Relaxed structures: LiZn

Hydrostatic pressure was applied to LiZn. The atoms and the lattice relaxed at each pressure.

LiZn (R-3m), unstable to distortion according to a learned potential, relaxed in PBEsol (VASP):
{"group": "R-3m", "cell": {"a": 2.699, "c": 13.622}, "sites": [["Li", "3a", 0, 0, 0], ["Zn", "3b", 0, 0, 0.5]]}

LiZn (R-3m), at 1.5 GPa, relaxed in PBEsol (VASP):
{"group": "R-3m", "cell": {"a": 2.67, "c": 13.474}, "sites": [["Li", "3a", 0, 0, 0], ["Zn", "3b", 0, 0, 0.5]]}

LiZn (R-3m), at 3 GPa, relaxed in PBEsol (VASP):
{"group": "R-3m", "cell": {"a": 2.646, "c": 13.343}, "sites": [["Li", "3a", 0, 0, 0], ["Zn", "3b", 0, 0, 0.5]]}

LiZn (R-3m), at 6 GPa, relaxed in PBEsol (VASP):
{"group": "R-3m", "cell": {"a": 2.607, "c": 13.117}, "sites": [["Li", "3a", 0, 0, 0], ["Zn", "3b", 0, 0, 0.5]]}
